Relaxed structures: InBr

In InBr, one Br atom in 12 was replaced by S, Cl or Te. All runs used one cell of 24 atoms, in which the atoms and the lattice relaxed.

InBr (Cmcm), relaxed in r2SCAN+rVV10 (VASP):
{"group": "Cmcm", "cell": {"a": 4.518, "b": 12.226, "c": 4.528}, "sites": [["Br", "4c", 0, 0.1516, 0.75], ["In", "4c", 0, 0.3958, 0.75]]}

InBr (Cmcm), relaxed in vdW-DF-C09 (SIESTA):
{"group": "Cmcm", "cell": {"a": 4.408, "b": 12.097, "c": 4.589}, "sites": [["Br", "4c", 0, 0.1464, 0.75], ["In", "4c", 0, 0.3963, 0.75]]}

S substituting for Br in InBr (Cmcm), 1 in 12, relaxed in rev-vdW-DF2 (VASP):
{"group": "Imm2", "cell": {"a": 8.79, "b": 13.664, "c": 12.229}, "sites": [["Br", "2b", 0, 0.5, 0.274], ["Br", "4c", 0.2498, 0, 0.4764], ["Br", "4d", 0, 0.1687, 0.2708], ["Br", "4d", 0, 0.3293, 0.7768], ["Br", "8e", 0.2482, 0.333, 0.4782], ["In", "2a", 0, 0, 0.9994], ["In", "2b", 0, 0.5, 0.5254], ["In", "4c", 0.2402, 0, 0.2263], ["In", "4d", 0, 0.1678, 0.5107], ["In", "4d", 0, 0.3318, 0.0317], ["In", "8e", 0.2241, 0.1493, 0.7315], ["S", "2a", 0, 0, 0.7768]]}

S substituting for Br in InBr (Cmcm), 1 in 12, relaxed in r2SCAN+rVV10 (VASP):
{"group": "Imm2", "cell": {"a": 8.578, "b": 13.736, "c": 12.085}, "sites": [["Br", "2b", 0, 0.5, 0.28], ["Br", "4c", 0.2494, 0.5, 0.9707], ["Br", "4d", 0, 0.1661, 0.2737], ["Br", "4d", 0, 0.327, 0.7795], ["Br", "8e", 0.2472, 0.333, 0.4747], ["In", "2a", 0, 0, 0.0034], ["In", "2b", 0, 0.5, 0.5302], ["In", "4c", 0.24, 0, 0.2238], ["In", "4d", 0, 0.1676, 0.5123], ["In", "4d", 0, 0.3307, 0.0355], ["In", "8e", 0.2234, 0.1485, 0.7287], ["S", "2a", 0, 0, 0.782]]}

S substituting for Br in InBr (Cmcm), 1 in 12, relaxed in vdW-DF-C09 (SIESTA):
{"group": "Imm2", "cell": {"a": 8.715, "b": 13.426, "c": 12.013}, "sites": [["Br", "2b", 0, 0.5, 0.274], ["Br", "4c", 0.2497, 0, 0.4763], ["Br", "4d", 0, 0.171, 0.2687], ["Br", "4d", 0, 0.3316, 0.7746], ["Br", "8e", 0.2488, 0.3325, 0.4801], ["In", "2a", 0, 0, 0.0004], ["In", "2b", 0, 0.5, 0.5273], ["In", "4c", 0.2384, 0, 0.2234], ["In", "4d", 0, 0.1664, 0.5141], ["In", "4d", 0, 0.3322, 0.0334], ["In", "8e", 0.2268, 0.152, 0.7306], ["S", "2a", 0, 0, 0.7745]]}

Cl substituting for Br in InBr (Cmcm), 1 in 12, relaxed in rev-vdW-DF2 (VASP):
{"group": "Imm2", "cell": {"a": 9.233, "b": 13.474, "c": 12.33}, "sites": [["Br", "2b", 0, 0.5, 0.2735], ["Br", "4c", 0.2487, 0, 0.4765], ["Br", "4d", 0, 0.1702, 0.2706], ["Br", "4d", 0, 0.3337, 0.7731], ["Br", "8e", 0.2499, 0.1671, 0.978], ["Cl", "2a", 0, 0, 0.7792], ["In", "2a", 0, 0, 0.0131], ["In", "2b", 0, 0.5, 0.5196], ["In", "4c", 0.2474, 0, 0.2303], ["In", "4d", 0, 0.167, 0.5162], ["In", "4d", 0, 0.3338, 0.0199], ["In", "8e", 0.2436, 0.1627, 0.7324]]}

Cl substituting for Br in InBr (Cmcm), 1 in 12, relaxed in r2SCAN+rVV10 (VASP):
{"group": "Imm2", "cell": {"a": 9.04, "b": 13.489, "c": 12.217}, "sites": [["Br", "2b", 0, 0.5, 0.2787], ["Br", "4c", 0.2485, 0, 0.4715], ["Br", "4d", 0, 0.1696, 0.2745], ["Br", "4d", 0, 0.333, 0.7771], ["Br", "8e", 0.2496, 0.1673, 0.9741], ["Cl", "2a", 0, 0, 0.7838], ["In", "2a", 0, 0, 0.0155], ["In", "2b", 0, 0.5, 0.523], ["In", "4c", 0.2471, 0, 0.2272], ["In", "4d", 0, 0.1666, 0.5186], ["In", "4d", 0, 0.3339, 0.0223], ["In", "8e", 0.244, 0.1626, 0.7301]]}

Cl substituting for Br in InBr (Cmcm), 1 in 12, relaxed in vdW-DF-C09 (SIESTA):
{"group": "Imm2", "cell": {"a": 9.161, "b": 13.145, "c": 12.086}, "sites": [["Br", "2b", 0, 0.5, 0.2731], ["Br", "4c", 0.249, 0, 0.4765], ["Br", "4d", 0, 0.1704, 0.2692], ["Br", "4d", 0, 0.3337, 0.7724], ["Br", "8e", 0.25, 0.1674, 0.9793], ["Cl", "2a", 0, 0, 0.7771], ["In", "2a", 0, 0, 0.0161], ["In", "2b", 0, 0.5, 0.523], ["In", "4c", 0.2468, 0, 0.2268], ["In", "4d", 0, 0.1667, 0.5187], ["In", "4d", 0, 0.334, 0.0236], ["In", "8e", 0.2428, 0.1624, 0.7297]]}

Te substituting for Br in InBr (Cmcm), 1 in 12, relaxed in rev-vdW-DF2 (VASP):
{"group": "Imm2", "cell": {"a": 8.902, "b": 13.766, "c": 12.303}, "sites": [["Br", "2b", 0, 0.5, 0.2739], ["Br", "4c", 0.2419, 0.5, 0.9754], ["Br", "4d", 0, 0.1611, 0.2726], ["Br", "4d", 0, 0.3281, 0.7736], ["Br", "8e", 0.2466, 0.3326, 0.4782], ["In", "2a", 0, 0, 0.01], ["In", "2b", 0, 0.5, 0.5224], ["In", "4c", 0.2453, 0, 0.2277], ["In", "4d", 0, 0.1626, 0.5172], ["In", "4d", 0, 0.331, 0.0259], ["In", "8e", 0.246, 0.1629, 0.7332], ["Te", "2a", 0, 0, 0.763]]}

Te substituting for Br in InBr (Cmcm), 1 in 12, relaxed in r2SCAN+rVV10 (VASP):
{"group": "Imm2", "cell": {"a": 8.653, "b": 13.887, "c": 12.162}, "sites": [["Br", "2b", 0, 0.5, 0.2749], ["Br", "4c", 0.2404, 0.5, 0.9738], ["Br", "4d", 0, 0.16, 0.2767], ["Br", "4d", 0, 0.3253, 0.7785], ["Br", "8e", 0.2451, 0.3328, 0.474], ["In", "2a", 0, 0, 0.0148], ["In", "2b", 0, 0.5, 0.5245], ["In", "4c", 0.2463, 0, 0.2269], ["In", "4d", 0, 0.1644, 0.5172], ["In", "4d", 0, 0.3303, 0.0299], ["In", "8e", 0.2433, 0.1603, 0.7289], ["Te", "2a", 0, 0, 0.7685]]}

Te substituting for Br in InBr (Cmcm), 1 in 12, relaxed in vdW-DF-C09 (SIESTA):
{"group": "Imm2", "cell": {"a": 8.774, "b": 13.588, "c": 12.089}, "sites": [["Br", "2a", 0, 0, 0.9772], ["Br", "4c", 0.2413, 0, 0.2735], ["Br", "4d", 0, 0.1709, 0.4781], ["Br", "4d", 0, 0.3382, 0.9782], ["Br", "8e", 0.2461, 0.1674, 0.7703], ["In", "2a", 0, 0, 0.7264], ["In", "2b", 0, 0.5, 0.2368], ["In", "4c", 0.2463, 0.5, 0.0243], ["In", "4d", 0, 0.1697, 0.2238], ["In", "4d", 0, 0.3379, 0.7301], ["In", "8e", 0.2483, 0.336, 0.5191], ["Te", "2b", 0, 0.5, 0.4863]]}
